Computed properties of Y4Ir7Si6 (Im-3m)

Y4Ir7Si6 was derived from Y4Ir7Ge6 (Im-3m) by replacing Ge by Si.

The DFT code relaxed the cell in r2SCAN, with the DFT code's soft PAW datasets, plane waves to 500 eV, Gaussian smearing of 0.1 eV. A copy was also relaxed with the hybrid HSE06, PBEsol and the machine-learned potential PET-OMAD-S.

Computing times, on virtual CPUs of a shared Intel Xeon server
Method | k-points | One run
r2SCAN | 6×6×6 | 98 s on 1 CPU
PBEsol | 6×6×6 | 40 s on 1 CPU
r2SCAN+SOC | 6×6×6 | 2 min on 2 CPUs
HSE06 | 6×6×6 | 92 s on 12 CPUs
PET-OMAD-S | n/a | under 1 s on 1 CPU
One run is the wall time to compute the 17-atom cell from scratch, at fixed geometry with those k-points, plus any analysis of its bands, orbitals and charges, which differs between methods.

HSE06 tends to make a metal's bands too wide and its moments too large, so a GGA is often nearer to measurement. The density of states is a broadened average over interpolated bands, and can be 20% or more from the value at the Fermi level itself.

Property | r2SCAN | HSE06 | PBEsol | PET-OMAD-S
Formation energy (eV/atom) | −1.100 | −1.192 | −1.056 | −1.072
Volume per atom (Å³) | 16.56 | 16.36 | 16.22 | 16.17
Bulk modulus (GPa) | 175 | n/a | 181 | 175
Density of states within 0.4 eV of E_F (states/eV per atom) | 0.37 | 0.31 | 0.41 | n/a
Shear modulus (GPa) | 108 | n/a | 110 | 107
Debye temperature from elasticity (K) | 406 | n/a | 408 | 402
Highest phonon at Γ (cm⁻¹) | n/a | n/a | 369 | 380

It has no band gap in r2SCAN. It has none in HSE06 either.

At 0 K, PBEsol finds no imaginary vibration at the zone centre.

The crystal is cubic (Im-3m). Its primitive cell in fractional coordinates:
a, b, c = 7.152, 7.152, 7.152 Å; α, β, γ = 109.47°, 109.47°, 109.47°
Si 0 0.3283 0.3283
Si 0 0.6717 0.6717
Si 0.3283 0 0.3283
Si 0.6717 0 0.6717
Si 0.3283 0.3283 0
Si 0.6717 0.6717 0
Y 0.5 0.5 0.5
Y 0.5 0 0
Y 0 0 0.5
Y 0 0.5 0
Ir 0 0 0
Ir 0.5 0.75 0.25
Ir 0.5 0.25 0.75
Ir 0.75 0.5 0.25
Ir 0.25 0.5 0.75
Ir 0.25 0.75 0.5
Ir 0.75 0.25 0.5